Relaxed structures: Ti4N4SO

Shear strain was applied to Ti4N4SO between [001] and [010]. The strain is the decrease of the right angle between them, in hundredths of a radian. Indices refer to the conventional cell of the ordered crystal (Cm). Only the atoms relaxed in the strained cells.

Ti4N4SO (Cm), +1.12% shear strain between [001] and [010], relaxed in PBEsol (VASP):
10
Lattice="0.0317 -5.2871 2.9407 -0.0909 -5.2878 -2.9407 5.3398 0.0299 0.0005" pbc="T T T"
Ti 4.023 -7.043 -1.945
Ti 4.055 -3.489 -1.947
O 3.702 -5.263 -1.789
Ti 1.425 -8.553 -0.888
Ti 1.452 -2.01 -0.89
N 3.231 -8.09 -0.549
N 3.263 -2.447 -0.55
N 0.607 -8.45 0.812
N 0.636 -2.118 0.812
S 1.139 -5.279 1.055

Ti4N4SO (Cm), +2.25% shear strain between [001] and [010], relaxed in PBEsol (VASP):
10
Lattice="0.0018 -5.2868 2.9407 -0.1208 -5.2881 -2.9407 5.3398 0.0601 0.0005" pbc="T T T"
Ti 3.977 -7.021 -1.944
Ti 4.042 -3.467 -1.947
O 3.673 -5.239 -1.793
Ti 1.382 -8.547 -0.888
Ti 1.436 -2.004 -0.891
N 3.184 -8.068 -0.547
N 3.248 -2.429 -0.548
N 0.562 -8.446 0.811
N 0.621 -2.116 0.812
S 1.109 -5.271 1.056

Ti4N4SO (Cm), +3.38% shear strain between [001] and [010], relaxed in PBEsol (VASP):
10
Lattice="-0.0281 -5.2864 2.9407 -0.1507 -5.2885 -2.9407 5.3398 0.0902 0.0005" pbc="T T T"
Ti 3.931 -6.999 -1.943
Ti 4.028 -3.445 -1.949
O 3.642 -5.214 -1.794
Ti 1.339 -8.541 -0.887
Ti 1.421 -1.998 -0.891
N 3.139 -8.048 -0.547
N 3.235 -2.41 -0.549
N 0.518 -8.442 0.811
N 0.606 -2.113 0.813
S 1.076 -5.262 1.057
